CsRbAgBi (P21/m)

This crystal was modelled from CsRbAgSb (P21/m) by replacing Sb by Bi.

Structure relaxed by HSE06 in the program VASP. Relaxed separately: r2SCAN (VASP) and the machine-learned potential MACE-MPA-0.

Computing times, on virtual CPUs of a shared Intel Xeon server
Method | k-points | One run
HSE06 (VASP) | 3×3×3 | 6.6 min on 16 CPUs
r2SCAN (VASP) | 4×4×4 | 4.8 min on 2 CPUs
rSCAN (VASP) | 4×4×4 | 11 min on 1 CPU
TASK (VASP) | 4×4×4 | 6.4 min on 1 CPU
revM11 (VASP) | 2×2×2 | 7.3 min on 4 CPUs
MACE-MPA-0 | n/a | under 1 s on 1 CPU
One run is the wall time to compute the 8-atom cell from scratch, at fixed geometry with those k-points, plus any analysis of its bands, orbitals and charges, which differs between methods. Semilocal runs correct the energies, forces and stresses of HSE06 (VASP) for a coarse k-mesh, and a single run's time leaves them out.

Spin-orbit coupling is left out of the properties listed below, though the crystal holds Bi. The HSE06 k-mesh is coarse, which can put its gap about 0.05 eV off.

The crystal is monoclinic (P21/m). Its primitive cell in JSON:
{"lattice_angstrom": [[6.9427, 0.0, -0.019], [0.0, 6.833, 0.0], [-2.1136, 0.0, 7.2378]], "species": ["Rb", "Rb", "Ag", "Ag", "Bi", "Bi", "Cs", "Cs"], "fractional": [[0.8143, 0.75, 0.5028], [0.1857, 0.25, 0.4972], [0.0, 0.5, 0.0], [0.0, 0.0, 0.0], [0.2369, 0.75, 0.2664], [0.7631, 0.25, 0.7336], [0.4638, 0.75, 0.8298], [0.5362, 0.25, 0.1702]]}

At 0 K, MACE-MPA-0 finds no imaginary vibration in a supercell of 64 atoms.

Band gap (eV): HSE06 gives 1.26, r2SCAN gives 1.16
Formation energy (eV/atom): HSE06 gives −0.386, r2SCAN gives −0.424, MACE-MPA-0 gives −0.322
Volume per atom (Å³): HSE06 gives 42.89, r2SCAN gives 42.02, MACE-MPA-0 gives 42.61
Bulk modulus (GPa): MACE-MPA-0 gives 14
Harmonic-mean electron mass (m_e): HSE06 gives 0.182, r2SCAN gives 0.202

In HSE06 the conduction edge is mainly Bi s and Ag d. revM11 typically makes a semiconductor's gap 4.3 eV too wide. The hybrid revM11 in the program VASP disagrees on the band gap, giving 4.68 eV. TASK in the program VASP disagrees on the band gap, giving 2.16 eV.